Relaxed structures: RuNiGeSi

One point defect at a time was put into RuNiGeSi: Ge vacancy; Si-on-Ge antisite; Si-on-Ru antisite. The perfect cell has 32 atoms. Its lattice was held, and the atoms relaxed.

RuNiGeSi (P21), relaxed in r2SCAN:
{"group": "P2_1", "cell": {"a": 4.643, "b": 4.645, "c": 4.707, "beta": 90.41}, "sites": [["Ge", "2a", 0.1748, 0.6552, 0.5978], ["Ni", "2a", 0.3618, 0.1384, 0.6145], ["Ru", "2a", 0.1548, 0.8621, 0.1194], ["Si", "2a", 0.3469, 0.3443, 0.0808]]}

RuNiGeSi (P21), relaxed in r2SCAN+rVV10:
{"group": "P2_1", "cell": {"a": 4.632, "b": 4.636, "c": 4.69, "beta": 90.45}, "sites": [["Ge", "2a", 0.1746, 0.655, 0.598], ["Ni", "2a", 0.3606, 0.1397, 0.6129], ["Ru", "2a", 0.1551, 0.8612, 0.1189], ["Si", "2a", 0.3471, 0.3441, 0.0821]]}

A neutral Ge vacancy in RuNiGeSi (P21), 32-atom cell, relaxed in r2SCAN:
31
Lattice="4.6906 4.6452 -4.6263 4.6906 -4.6452 -4.6263 -4.724 -4.6452 -4.6597" pbc="T T T"
Ni 2.811 -6.34 -11.01
Ni 2.892 -1.778 -10.961
Ge 2.699 -4.037 -10.021
Ru 5.241 -2.983 -9.982
Ru -0.625 -5.302 -8.598
Ru -0.589 -0.607 -8.553
Ru 4.125 -0.645 -8.592
Ge 1.878 -1.604 -8.501
Ge 6.568 -1.567 -8.499
Si -0.254 -7.611 -7.724
Si -0.395 -3.069 -7.673
Si 4.322 -3.084 -7.667
Ni 1.826 -4.023 -7.605
Ni 1.83 0.6 -7.578
Ni 6.427 0.65 -7.559
Ni 2.779 -6.283 -6.354
Ni 2.885 -1.685 -6.354
Si 0.392 -5.4 -6.326
Si 0.327 -0.713 -6.255
Si 5.113 -0.746 -6.189
Ge 2.794 -3.917 -5.448
Ru 5.227 -2.974 -5.384
Ru 0.555 -2.934 -5.364
Ge 2.8 0.751 -5.438
Ge -1.922 -3.765 -5.297
Ru 5.227 1.698 -5.318
Ru -0.557 -0.676 -3.926
Ge 1.872 -1.603 -3.781
Si -0.471 -3.005 -3.046
Ni 1.875 0.648 -2.884
Si 0.312 -0.714 -1.608

A neutral Ge vacancy in RuNiGeSi (P21), 32-atom cell, relaxed in PBEsol:
31
Lattice="4.676 4.6348 -4.6169 4.676 -4.6348 -4.6169 -4.7063 -4.6348 -4.6473" pbc="T T T"
Ni 2.8 -6.322 -10.971
Ni 2.867 -1.743 -10.922
Ge 2.703 -4.018 -9.998
Ru 5.213 -2.981 -9.962
Ru -0.608 -5.293 -8.575
Ru 4.122 -0.65 -8.564
Ge 1.875 -1.6 -8.484
Ge 6.551 -1.57 -8.484
Ru -0.576 -0.616 -8.529
Si -0.27 -7.595 -7.703
Si -0.397 -3.06 -7.657
Ni 1.834 -4.014 -7.599
Si 4.296 -3.075 -7.65
Ni 1.83 0.615 -7.57
Ni 6.431 0.657 -7.554
Ni 2.758 -6.269 -6.347
Si 0.398 -5.383 -6.308
Ni 2.865 -1.671 -6.324
Si 0.34 -0.713 -6.234
Si 5.105 -0.742 -6.176
Ge 2.786 -3.91 -5.426
Ru 5.207 -2.97 -5.369
Ru 0.548 -2.941 -5.356
Ge 2.787 0.746 -5.417
Ge -1.917 -3.778 -5.297
Ru 5.207 1.687 -5.315
Ru -0.552 -0.685 -3.911
Ge 1.871 -1.597 -3.789
Si -0.472 -3.004 -3.039
Ni 1.868 0.654 -2.894
Si 0.328 -0.715 -1.601

A neutral Si-on-Ge antisite in RuNiGeSi (P21), 32-atom cell, relaxed in r2SCAN:
32
Lattice="4.6906 4.6452 -4.6263 4.6906 -4.6452 -4.6263 -4.724 -4.6452 -4.6597" pbc="T T T"
Si 4.315 -3.032 -12.3
Ni 2.868 -1.689 -10.959
Ni 2.84 -6.307 -10.924
Ge 2.762 -3.924 -10.088
Ru 5.239 -2.984 -9.971
Ru -0.566 -5.292 -8.566
Ru -0.594 -0.635 -8.561
Ru 4.119 -0.645 -8.557
Si 1.852 -6.234 -8.491
Ge 1.861 -1.592 -8.459
Ge 6.573 -1.607 -8.439
Si 4.297 -3.057 -7.657
Si -0.404 -3.042 -7.673
Ni 1.78 -4.049 -7.607
Ni 6.474 0.648 -7.586
Ni 1.822 0.706 -7.625
Ni 2.811 -6.322 -6.36
Si 0.381 -5.393 -6.258
Ni 2.889 -1.686 -6.313
Si 0.359 -0.714 -6.254
Si 5.084 -0.724 -6.228
Ge -1.902 -3.917 -5.455
Ge 2.792 -3.926 -5.441
Ru 0.548 -2.955 -5.365
Ge 2.803 0.717 -5.442
Ru 5.272 -2.954 -5.322
Ru 5.242 1.694 -5.343
Ru -0.617 -0.659 -3.929
Ge 1.886 -1.606 -3.822
Si -0.419 -3.04 -3.045
Ni 1.798 0.625 -2.945
Si 0.353 -0.728 -1.614

A neutral Si-on-Ge antisite in RuNiGeSi (P21), 32-atom cell, relaxed in PBEsol:
32
Lattice="4.676 4.6348 -4.6169 4.676 -4.6348 -4.6169 -4.7063 -4.6348 -4.6473" pbc="T T T"
Ni 2.824 -6.286 -10.89
Ni 2.846 -1.672 -10.923
Ge 2.757 -3.915 -10.056
Ru 5.215 -2.984 -9.955
Si 1.851 -6.222 -8.48
Ru -0.555 -5.288 -8.541
Ru 4.115 -0.651 -8.53
Ru -0.582 -0.644 -8.536
Ge 1.858 -1.59 -8.448
Ge 6.554 -1.604 -8.431
Si -0.387 -7.663 -7.659
Si -0.411 -3.037 -7.658
Ni 1.787 -4.028 -7.601
Si 4.275 -3.05 -7.643
Ni 1.823 0.709 -7.616
Ni 6.47 0.657 -7.581
Ni 2.796 -6.3 -6.335
Ni 2.868 -1.672 -6.287
Si 0.388 -5.378 -6.239
Si 0.37 -0.715 -6.236
Si 5.077 -0.722 -6.213
Ge -1.896 -3.91 -5.433
Ge 2.784 -3.919 -5.422
Ru 0.541 -2.959 -5.357
Ge 2.794 0.715 -5.423
Ru 5.247 -2.956 -5.317
Ru 5.22 1.68 -5.338
Ru -0.604 -0.665 -3.914
Ge 1.881 -1.601 -3.824
Si -0.422 -3.034 -3.039
Ni 1.805 0.635 -2.951
Si 0.366 -0.726 -1.606

A neutral Si-on-Ru antisite in RuNiGeSi (P21), 32-atom cell, relaxed in r2SCAN:
32
Lattice="4.6906 4.6452 -4.6263 4.6906 -4.6452 -4.6263 -4.724 -4.6452 -4.6597" pbc="T T T"
Ni 2.905 -6.377 -10.923
Ni 2.882 -1.742 -10.918
Ge 2.531 -4.077 -10.18
Si 4.743 -2.972 -9.915
Ru 4.188 -5.059 -8.689
Ru 4.238 -0.852 -8.69
Ge 1.928 -6.248 -8.471
Ru -0.517 -5.311 -8.518
Ge 6.662 -1.701 -8.477
Ge 1.881 -1.597 -8.526
Ru -0.536 -0.625 -8.519
Si -0.394 -7.676 -7.707
Si -0.37 -3.059 -7.65
Ni 6.395 0.586 -7.661
Si 4.222 1.546 -7.673
Ni 1.882 -3.897 -7.627
Si 4.218 -3.011 -7.482
Ni 1.873 0.659 -7.528
Ni 2.909 -6.246 -6.359
Si 0.545 -5.267 -6.285
Ni 2.761 -1.556 -6.284
Si 0.437 -0.811 -6.291
Si 5.023 -0.75 -6.25
Ge -1.884 -3.979 -5.441
Ge 2.793 -3.916 -5.394
Ru 5.287 -2.993 -5.354
Ru 5.177 1.713 -5.378
Ru 0.529 -2.962 -5.265
Ge 2.765 0.814 -5.339
Ge 1.897 -1.571 -3.789
Ni 1.836 0.661 -2.996
Si 0.401 -0.691 -1.646

A neutral Si-on-Ru antisite in RuNiGeSi (P21), 32-atom cell, relaxed in PBEsol:
32
Lattice="4.676 4.6348 -4.6169 4.676 -4.6348 -4.6169 -4.7063 -4.6348 -4.6473" pbc="T T T"
Ni 2.888 -6.353 -10.884
Ni 2.879 -1.734 -10.887
Ge 2.535 -4.06 -10.147
Si 4.769 -2.967 -9.889
Ru 4.184 -5.06 -8.665
Ru 4.227 -0.84 -8.655
Ge 1.925 -6.237 -8.461
Ru -0.51 -5.302 -8.498
Ge 1.883 -1.605 -8.517
Ru -0.525 -0.635 -8.499
Ge 6.638 -1.688 -8.449
Si -0.406 -7.662 -7.697
Ni 6.4 0.609 -7.656
Si 4.205 1.546 -7.66
Ni 1.882 -3.893 -7.615
Si -0.377 -3.051 -7.637
Si 4.194 -3.005 -7.47
Ni 1.868 0.657 -7.533
Ni 2.883 -6.23 -6.333
Si 0.546 -5.259 -6.265
Ni 2.749 -1.552 -6.262
Si 0.442 -0.808 -6.276
Si 5.014 -0.741 -6.233
Ge -1.88 -3.973 -5.422
Ge 2.785 -3.905 -5.374
Ru 5.151 1.702 -5.377
Ru 0.52 -2.961 -5.26
Ru 5.261 -2.99 -5.348
Ge 2.746 0.803 -5.331
Ge 1.892 -1.568 -3.79
Ni 1.84 0.66 -2.988
Si 0.399 -0.692 -1.642

A neutral Si-on-Ru antisite in RuNiGeSi (P21), 32-atom cell, relaxed in r2SCAN+rVV10:
32
Lattice="4.6715 4.6357 -4.6132 4.6715 -4.6357 -4.6132 -4.7083 -4.6357 -4.65" pbc="T T T"
Ni 2.879 -6.359 -10.891
Ni 2.852 -1.729 -10.885
Ge 2.523 -4.067 -10.153
Si 4.729 -2.968 -9.89
Ru 4.172 -5.056 -8.662
Ru 4.222 -0.851 -8.665
Ru -0.518 -5.304 -8.495
Ge 6.634 -1.694 -8.459
Ge 1.871 -1.596 -8.504
Ru -0.537 -0.626 -8.496
Ge 1.919 -6.238 -8.449
Si -0.404 -7.66 -7.683
Si 4.201 1.544 -7.653
Ni 1.871 -3.888 -7.614
Si -0.38 -3.053 -7.631
Ni 6.38 0.596 -7.645
Si 4.196 -3.006 -7.462
Ni 1.87 0.658 -7.521
Ni 2.893 -6.23 -6.334
Si 0.545 -5.263 -6.269
Ni 2.749 -1.55 -6.263
Si 0.435 -0.807 -6.276
Si 5.011 -0.748 -6.233
Ge -1.88 -3.973 -5.426
Ge 2.783 -3.908 -5.382
Ru 5.153 1.705 -5.36
Ru 0.522 -2.96 -5.257
Ru 5.262 -2.989 -5.338
Ge 2.749 0.809 -5.327
Ge 1.887 -1.569 -3.781
Ni 1.833 0.666 -2.993
Si 0.407 -0.692 -1.64
